Relaxed structures: YZnRhGe2

Films of YZnRhGe2 with (100) faces were cut to different thicknesses. Each has the bulk's composition, and bare surfaces. The in-plane lattice was held at the bulk's, and all atoms relaxed.

YZnRhGe2 (I-4m2), relaxed in LDA (our DFT code):
{"group": "I-4m2", "cell": {"a": 3.95, "c": 10.686}, "sites": [["Ge", "4e", 0, 0, 0.3867], ["Rh", "2d", 0, 0.5, 0.75], ["Y", "2a", 0, 0, 0], ["Zn", "2c", 0, 0.5, 0.25]]}

YZnRhGe2 (I-4m2), relaxed in r2SCAN+rVV10 (our DFT code):
{"group": "I-4m2", "cell": {"a": 4.007, "c": 10.786}, "sites": [["Ge", "4e", 0, 0, 0.3864], ["Rh", "2d", 0, 0.5, 0.75], ["Y", "2a", 0, 0, 0], ["Zn", "2c", 0, 0.5, 0.25]]}

The (100) surface of YZnRhGe2 (I-4m2), 4.0 Å film, relaxed in r2SCAN (our DFT code):
10
Lattice="10.8106 0 0 0 4.0239 0 0 0 14.9931" pbc="T T F"
Ge 0.977 2.012 5.721
Zn 2.53 0 5.821
Ge 9.296 2.012 6.753
Y 5.908 2.012 7.138
Rh 2.91 2.012 7.389
Rh 8.316 0 7.604
Y 0.502 0 7.856
Ge 3.891 0 8.24
Zn 7.935 2.012 9.172
Ge 6.382 0 9.273

The (100) surface of YZnRhGe2 (I-4m2), 4.0 Å film, relaxed in PBEsol (GPAW):
10
Lattice="10.8072 0 0 0 3.988 0 0 0 14.9931" pbc="T T F"
Ge 0.961 1.994 5.713
Zn 2.547 0 5.819
Ge 9.305 1.994 6.748
Y 5.916 1.994 7.148
Rh 2.886 1.994 7.392
Rh 8.29 0 7.601
Y 0.512 0 7.845
Ge 3.901 0 8.245
Zn 7.95 1.994 9.174
Ge 6.365 0 9.28

The (100) surface of YZnRhGe2 (I-4m2), 4.0 Å film, relaxed in LDA (our DFT code):
10
Lattice="10.6856 0 0 0 3.9497 0 0 0 14.9931" pbc="T T F"
Ge 0.951 1.975 5.74
Zn 2.506 0 5.85
Ge 9.208 1.975 6.749
Y 5.849 1.975 7.133
Rh 2.857 1.975 7.395
Rh 8.199 0 7.598
Y 0.506 0 7.86
Ge 3.865 0 8.244
Zn 7.849 1.975 9.143
Ge 6.294 0 9.253

The (100) surface of YZnRhGe2 (I-4m2), 4.0 Å film, relaxed in r2SCAN+rVV10 (our DFT code):
10
Lattice="10.787 0 0 0 4.0074 0 0 0 14.9931" pbc="T T F"
Ge 0.967 2.004 5.723
Zn 2.524 0 5.822
Ge 9.283 2.004 6.751
Y 5.904 2.004 7.124
Rh 2.896 2.004 7.39
Rh 8.289 0 7.603
Y 0.51 0 7.869
Ge 3.89 0 8.242
Zn 7.917 2.004 9.171
Ge 6.361 0 9.27

The (100) surface of YZnRhGe2 (I-4m2), 6.0 Å film, relaxed in r2SCAN (our DFT code):
15
Lattice="10.8106 0 0 0 4.0239 0 0 0 16.9861" pbc="T T F"
Zn 2.839 0 6.037
Ge 9.584 2.012 6.193
Ge 1.364 2.012 6.271
Y 5.12 2.012 6.655
Rh 8.495 0 6.975
Y 0.145 0 8.493
Ge 3.748 0 8.493
Ge 6.424 0 8.493
Rh 2.476 2.012 8.493
Zn 8.077 2.012 8.493
Rh 8.495 0 10.011
Y 5.12 2.012 10.331
Ge 1.364 2.012 10.715
Ge 9.584 2.012 10.793
Zn 2.839 0 10.949

The (100) surface of YZnRhGe2 (I-4m2), 6.0 Å film, relaxed in PBEsol (GPAW):
15
Lattice="10.8072 0 0 0 3.988 0 0 0 16.9861" pbc="T T F"
Zn 2.86 0 6.078
Ge 9.579 1.994 6.198
Ge 1.362 1.994 6.275
Y 5.136 1.994 6.676
Rh 8.467 0 6.97
Y 0.125 0 8.493
Ge 3.769 0 8.493
Ge 6.414 0 8.493
Rh 2.459 1.994 8.493
Zn 8.075 1.994 8.493
Rh 8.467 0 10.017
Y 5.136 1.994 10.31
Ge 1.362 1.994 10.711
Ge 9.579 1.994 10.788
Zn 2.86 0 10.908

The (100) surface of YZnRhGe2 (I-4m2), 6.0 Å film, relaxed in LDA (our DFT code):
15
Lattice="10.6856 0 0 0 3.9497 0 0 0 16.9861" pbc="T T F"
Zn 2.82 0 6.135
Ge 9.473 1.975 6.225
Ge 1.35 1.975 6.288
Y 5.079 1.975 6.682
Rh 8.37 0 6.994
Y 0.131 0 8.493
Ge 3.741 0 8.493
Ge 6.343 0 8.493
Rh 2.429 1.975 8.493
Zn 7.97 1.975 8.493
Rh 8.37 0 9.992
Y 5.079 1.975 10.304
Ge 1.35 1.975 10.699
Ge 9.473 1.975 10.761
Zn 2.82 0 10.851

The (100) surface of YZnRhGe2 (I-4m2), 6.0 Å film, relaxed in r2SCAN+rVV10 (our DFT code):
15
Lattice="10.787 0 0 0 4.0074 0 0 0 16.9861" pbc="T T F"
Zn 2.831 0 6.065
Ge 9.558 2.004 6.193
Ge 1.352 2.004 6.28
Y 5.126 2.004 6.65
Rh 8.461 0 6.974
Y 0.141 0 8.493
Ge 3.758 0 8.493
Ge 6.409 0 8.493
Rh 2.477 2.004 8.493
Zn 8.066 2.004 8.493
Rh 8.461 0 10.012
Y 5.126 2.004 10.336
Ge 1.352 2.004 10.706
Ge 9.558 2.004 10.794
Zn 2.831 0 10.921

The (100) surface of YZnRhGe2 (I-4m2), 8.0 Å film, relaxed in r2SCAN (our DFT code):
20
Lattice="10.8106 0 0 0 4.0239 0 0 0 18.9792" pbc="T T F"
Zn 2.666 0 6.149
Ge 9.809 2.012 6.283
Y 4.853 2.012 6.614
Ge 1.536 2.012 6.756
Rh 8.656 0 6.852
Ge 6.426 0 8.062
Zn 7.954 2.012 8.262
Y 0.161 0 8.524
Ge 3.898 0 8.487
Rh 2.687 2.012 9.034
Rh 8.093 0 9.945
Y 5.566 2.012 10.455
Ge 9.304 2.012 10.493
Zn 2.548 0 10.717
Ge 1.021 2.012 10.917
Rh 3.251 2.012 12.127
Ge 6.941 0 12.223
Y 10.259 0 12.365
Ge 4.404 0 12.696
Zn 8.072 2.012 12.83

The (100) surface of YZnRhGe2 (I-4m2), 8.0 Å film, relaxed in PBEsol (GPAW):
20
Lattice="10.8072 0 0 0 3.988 0 0 0 18.9792" pbc="T T F"
Zn 2.69 0 6.144
Ge 9.819 1.994 6.317
Y 4.865 1.994 6.632
Ge 1.543 1.994 6.788
Rh 8.635 0 6.859
Ge 6.412 0 8.073
Zn 7.95 1.994 8.271
Y 0.151 0 8.548
Ge 3.892 0 8.477
Rh 2.675 1.994 9.039
Rh 8.079 0 9.941
Y 5.554 1.994 10.431
Ge 9.295 1.994 10.502
Zn 2.547 0 10.708
Ge 1.008 1.994 10.906
Rh 3.231 1.994 12.121
Ge 6.947 0 12.191
Y 10.269 0 12.348
Ge 4.415 0 12.663
Zn 8.094 1.994 12.836

The (100) surface of YZnRhGe2 (I-4m2), 8.0 Å film, relaxed in LDA (our DFT code):
20
Lattice="10.6856 0 0 0 3.9497 0 0 0 18.9792" pbc="T T F"
Zn 2.66 0 6.224
Ge 9.708 1.975 6.352
Y 4.806 1.975 6.648
Ge 1.523 1.975 6.813
Rh 8.535 0 6.894
Ge 6.34 0 8.081
Zn 7.85 1.975 8.283
Ge 3.865 0 8.503
Y 0.152 0 8.56
Rh 2.647 1.975 9.05
Rh 7.989 0 9.929
Y 5.495 1.975 10.419
Ge 9.208 1.975 10.476
Zn 2.507 0 10.696
Ge 0.997 1.975 10.899
Rh 3.192 1.975 12.085
Ge 6.866 0 12.166
Y 10.148 0 12.332
Ge 4.365 0 12.627
Zn 8.003 1.975 12.756

The (100) surface of YZnRhGe2 (I-4m2), 8.0 Å film, relaxed in r2SCAN+rVV10 (our DFT code):
20
Lattice="10.787 0 0 0 4.0074 0 0 0 18.9792" pbc="T T F"
Zn 2.667 0 6.155
Ge 9.783 2.004 6.292
Y 4.862 2.004 6.608
Ge 1.527 2.004 6.756
Rh 8.619 0 6.858
Ge 6.409 0 8.081
Zn 7.944 2.004 8.278
Y 0.156 0 8.528
Ge 3.896 0 8.481
Rh 2.679 2.004 9.024
Rh 8.072 0 9.955
Y 5.55 2.004 10.451
Ge 9.29 2.004 10.498
Zn 2.55 0 10.701
Ge 1.016 2.004 10.898
Rh 3.225 2.004 12.121
Ge 6.92 0 12.223
Y 10.256 0 12.371
Ge 4.389 0 12.687
Zn 8.06 2.004 12.824
